Relaxed structures: Ta2Co6B

Films of Ta2Co6B with (111) faces were cut to different thicknesses. Each has the bulk's composition, and bare surfaces. Indices refer to the conventional cell of the ordered crystal (Fm-3m). The in-plane lattice was held at the bulk's, and all atoms relaxed.

The (111) surface of Ta2Co6B (Fm-3m), 4.2 Å film, spin-polarized, relaxed in PBEsol:
9
Lattice="5.1826 0 0 -2.5913 4.4882 0 0 0 15.2024" pbc="T T F"
Co 2.591 0.098 6.539
Co 1.381 2.195 6.539
Co 3.802 2.195 6.539
Ta 0 0 6.672
B 0 2.992 7.601
Ta 2.591 1.496 8.531
Co 0 1.398 8.664
Co -1.381 3.789 8.664
Co 1.381 3.789 8.664

The (111) surface of Ta2Co6B (Fm-3m), 4.2 Å film, spin-polarized, relaxed in r2SCAN (doubtful):
9
Lattice="5.1974 0 0 -2.5987 4.5011 0 0 0 15.2024" pbc="T T F"
Co 2.599 0.072 6.494
Co 1.362 2.215 6.494
Co 3.836 2.215 6.494
Ta 0 0 6.708
B 0 3.001 7.601
Ta 2.599 1.5 8.495
Co 0 1.428 8.708
Co -1.362 3.787 8.708
Co 1.362 3.787 8.708

The (111) surface of Ta2Co6B (Fm-3m), 8.5 Å film, spin-polarized, relaxed in PBEsol:
18
Lattice="5.1826 0 0 -2.5913 4.4882 0 0 0 19.4339" pbc="T T F"
Co 2.591 0.098 6.54
Co 1.38 2.195 6.54
Co 3.802 2.195 6.54
Ta 0 0 6.649
B 0 2.992 7.555
Ta 2.591 1.496 8.571
Co 0 1.436 8.707
Co -1.348 3.77 8.707
Co 1.348 3.77 8.707
Co 1.243 0.718 10.727
Co 3.939 0.718 10.727
Co 2.591 3.053 10.727
Ta 0 2.992 10.863
B 2.591 1.496 11.879
Ta 0 0 12.785
Co -1.211 2.293 12.894
Co 1.211 2.293 12.894
Co 0 4.39 12.894

The (111) surface of Ta2Co6B (Fm-3m), 8.5 Å film, spin-polarized, relaxed in r2SCAN (doubtful):
18
Lattice="5.1974 0 0 -2.5987 4.5011 0 0 0 19.4339" pbc="T T F"
Co 2.599 0.081 6.488
Co 1.369 2.21 6.488
Co 3.828 2.21 6.488
Ta 0 0 6.614
B 0 3.001 7.535
Ta 2.599 1.5 8.551
Co 0 1.446 8.701
Co -1.346 3.778 8.701
Co 1.346 3.778 8.701
Co 1.252 0.723 10.733
Co 3.945 0.723 10.733
Co 2.599 3.055 10.733
Ta 0 3.001 10.882
B 2.599 1.5 11.899
Ta 0 0 12.819
Co -1.229 2.291 12.946
Co 1.229 2.291 12.946
Co 0 4.42 12.946

The (111) surface of Ta2Co6B (Fm-3m), 12.7 Å film, spin-polarized, relaxed in PBEsol:
27
Lattice="5.1826 0 0 -2.5913 4.4882 0 0 0 23.6654" pbc="T T F"
Co 2.591 0.101 6.539
Co 1.383 2.194 6.539
Co 3.799 2.194 6.539
Ta 0 0 6.645
B 0 2.992 7.546
Ta 2.591 1.496 8.577
Co 0 1.44 8.71
Co -1.344 3.768 8.71
Co 1.344 3.768 8.71
Co 1.242 0.717 10.732
Co 3.941 0.717 10.732
Co 2.591 3.054 10.732
Ta 0 2.992 10.803
B 2.591 1.496 11.833
Ta 0 0 12.862
Co -1.242 2.275 12.933
Co 1.242 2.275 12.933
Co 0 4.426 12.933
Co 0 1.552 14.955
Co -1.247 3.712 14.955
Co 1.247 3.712 14.955
Ta 2.591 1.496 15.088
B 0 0 16.119
Ta 0 2.992 17.02
Co 1.383 0.799 17.126
Co 3.799 0.799 17.126
Co 2.591 2.891 17.126

The (111) surface of Ta2Co6B (Fm-3m), 12.7 Å film, spin-polarized, relaxed in r2SCAN (doubtful):
27
Lattice="5.1974 0 0 -2.5987 4.5011 0 0 0 23.6654" pbc="T T F"
Co 2.599 0.088 6.487
Co 1.375 2.207 6.487
Co 3.822 2.207 6.487
Ta 0 0 6.594
B 0 3.001 7.523
Ta 2.599 1.5 8.559
Co 0 1.447 8.693
Co -1.345 3.778 8.693
Co 1.345 3.778 8.693
Co 1.251 0.722 10.728
Co 3.947 0.722 10.728
Co 2.599 3.057 10.728
Ta 0 3.001 10.792
B 2.599 1.5 11.833
Ta 0 0 12.873
Co -1.251 2.279 12.937
Co 1.251 2.279 12.937
Co 0 4.445 12.937
Co 0 1.554 14.972
Co -1.253 3.724 14.972
Co 1.253 3.724 14.972
Ta 2.599 1.5 15.106
B 0 0 16.143
Ta 0 3.001 17.072
Co 1.375 0.794 17.178
Co 3.822 0.794 17.178
Co 2.599 2.913 17.178

The (111) surface of Ta2Co6B (Fm-3m), 16.9 Å film, spin-polarized, relaxed in PBEsol:
36
Lattice="5.1826 0 0 -2.5913 4.4882 0 0 0 27.8969" pbc="T T F"
Co 2.591 0.102 6.541
Co 1.384 2.193 6.541
Co 3.798 2.193 6.541
Ta 0 0 6.643
B 0 2.992 7.545
Ta 2.591 1.496 8.583
Co 0 1.44 8.709
Co -1.344 3.768 8.709
Co 1.344 3.768 8.709
Co 1.24 0.716 10.733
Co 3.943 0.716 10.733
Co 2.591 3.057 10.733
Ta 0 2.992 10.794
B 2.591 1.496 11.826
Ta 0 0 12.877
Co -1.244 2.274 12.935
Co 1.244 2.274 12.935
Co 0 4.429 12.935
Ta 2.591 1.496 15.02
Co 0 1.555 14.962
Co -1.244 3.711 14.962
Co 1.244 3.711 14.962
B 0 0 16.07
Ta 0 2.992 17.103
Co 1.351 0.78 17.163
Co 3.831 0.78 17.163
Co 2.591 2.928 17.163
Co 2.591 0.056 19.187
Co 1.344 2.216 19.187
Co 3.839 2.216 19.187
Ta 0 0 19.314
B 0 2.992 20.352
Ta 2.591 1.496 21.253
Co 0 1.394 21.356
Co -1.384 3.791 21.356
Co 1.384 3.791 21.356

The (111) surface of Ta2Co6B (Fm-3m), 16.9 Å film, spin-polarized, relaxed in r2SCAN (doubtful):
36
Lattice="5.1974 0 0 -2.5987 4.5011 0 0 0 27.8969" pbc="T T F"
Co 2.599 0.086 6.472
Co 1.374 2.207 6.472
Co 3.823 2.207 6.472
Ta 0 0 6.606
B 0 3.001 7.525
Ta 2.599 1.5 8.556
Co 0 1.448 8.691
Co -1.345 3.777 8.691
Co 1.345 3.777 8.691
Co 1.249 0.721 10.729
Co 3.948 0.721 10.729
Co 2.599 3.059 10.729
Ta 0 3.001 10.77
B 2.599 1.5 11.825
Ta 0 0 12.873
Co -1.25 2.279 12.931
Co 1.25 2.279 12.931
Co 0 4.444 12.931
Ta 2.599 1.5 15.024
Co 0 1.557 14.966
Co -1.25 3.722 14.966
Co 1.25 3.722 14.966
B 0 0 16.071
Ta 0 3.001 17.127
Co 1.349 0.779 17.168
Co 3.848 0.779 17.168
Co 2.599 2.943 17.168
Co 2.599 0.052 19.206
Co 1.345 2.224 19.206
Co 3.853 2.224 19.206
Ta 0 0 19.341
B 0 3.001 20.372
Ta 2.599 1.5 21.291
Co 0 1.414 21.425
Co -1.374 3.794 21.425
Co 1.374 3.794 21.425
